Relaxed structures: SnSSe

The amount of As in SnSSe was varied, by putting it in place of one Se atom in cells of 27, 18 and 12 atoms. In each cell the atoms and the lattice relaxed.

SnSSe (P3m1), relaxed in rev-vdW-DF2 (VASP):
{"group": "P3m1", "cell": {"a": 3.776, "c": 5.983}, "sites": [["S", "1a", 0, 0, 0.7463], ["Se", "1c", "2/3", "1/3", 0.2618], ["Sn", "1b", "1/3", "2/3", 0.9919]]}

As substituting for Se in SnSSe (P3m1), 11.1% As, spin-polarized, relaxed in rev-vdW-DF2 (VASP):
{"group": "R3m", "cell": {"a": 11.342, "c": 17.666}, "sites": [["As", "3a", 0, 0, 0.7962], ["S", "9b", 0.1079, 0.554, 0.6434], ["S", "9b", 0.1098, 0.5549, 0.3078], ["S", "9b", 0.111, 0.5555, 0.9748], ["Se", "3a", 0, 0, 0.1344], ["Se", "3a", 0, 0, 0.4676], ["Se", "18c", 0.0005, 0.3348, 0.7999], ["Sn", "9b", 0.2188, 0.1094, 0.8914], ["Sn", "9b", 0.2218, 0.4436, 0.2249], ["Sn", "9b", 0.2219, 0.4439, 0.892]]}

As substituting for Se in SnSSe (P3m1), 16.7% As, spin-polarized, relaxed in rev-vdW-DF2 (VASP):
{"group": "P31m", "cell": {"a": 6.501, "c": 12.072}, "sites": [["As", "1a", 0, 0, 0.8633], ["S", "3c", 0, 0.3326, 0.6261], ["S", "3c", 0, 0.3432, 0.1296], ["Se", "1a", 0, 0, 0.3684], ["Se", "2b", "1/3", "2/3", 0.3692], ["Se", "2b", "1/3", "2/3", 0.8664], ["Sn", "3c", 0, 0.6667, 0.5035], ["Sn", "3c", 0, 0.6716, 0.0065]]}

As substituting for Se in SnSSe (P3m1), 25% As, relaxed in rev-vdW-DF2 (VASP):
12
Lattice="-2.0747 -3.2696 -5.4946 1.7942 3.4315 -5.4946 7.6879 0.0288 0.1928" pbc="T T T"
S -0.038 0.128 -7.064
S 3.688 0.104 -6.838
Sn 1.77 -1.022 -5.409
Sn 5.632 -1.018 -5.394
Sn 3.705 2.328 -5.409
Sn 7.563 2.335 -5.429
As -0.233 -2.099 -3.883
Se 1.74 1.229 -3.899
Se 3.708 -2.151 -3.85
Se 5.652 1.215 -3.85
S 0.01 -0.112 -1.569
S 3.841 0.016 -1.388
